Mo4S3SeTe4 (P3m1)

The starting structure is that of MoTe2 (P6_3/mmc), with 3/8 of the Te replaced by S and 1/8 of the Te replaced by Se in one ordered arrangement.

Method
The geometry is from rev-vdW-DF2 (VASP, 450 eV cutoff) under symmetry constraints.

Computing times, on virtual CPUs of a shared AMD EPYC server
Method | k-points | One run
rev-vdW-DF2 (VASP) | 9×9×1 | 7 min on 8 CPUs
HSE06 (VASP) | 5×5×1 | 9.3 min on 16 CPUs
sX-LDA (VASP) | 5×5×1 | 16 min on 16 CPUs
One run is the wall time to compute the 12-atom cell from scratch, at fixed geometry with those k-points, plus any analysis of its bands, orbitals and charges, which differs between methods.

The formation energy's elemental references include the S8 molecule.

Structure
data_Mo4S3SeTe4
_symmetry_space_group_name_H-M 'P3m1'
_symmetry_Int_Tables_number 156
_cell_length_a 3.359
_cell_length_b 3.359
_cell_length_c 26.574
_cell_angle_alpha 90
_cell_angle_beta 90
_cell_angle_gamma 120
loop_
_atom_site_label
_atom_site_fract_x
_atom_site_fract_y
_atom_site_fract_z
S1 0.3333 0.6667 0.3146
S2 0.3333 0.6667 0.8188
S3 0.3333 0.6667 0.9323
Se1 0.3333 0.6667 0.4339
Mo1 0.3333 0.6667 0.1234
Mo2 0.6667 0.3333 0.3709
Mo3 0.3333 0.6667 0.6278
Mo4 0.6667 0.3333 0.8755
Te1 0.6667 0.3333 0.0523
Te2 0.6667 0.3333 0.1945
Te3 0.6667 0.3333 0.557
Te4 0.6667 0.3333 0.6988

Properties
Property | rev-vdW-DF2
Formation energy (eV/atom) | −0.537
Volume per atom (Å³) | 21.63

It has no band gap in rev-vdW-DF2.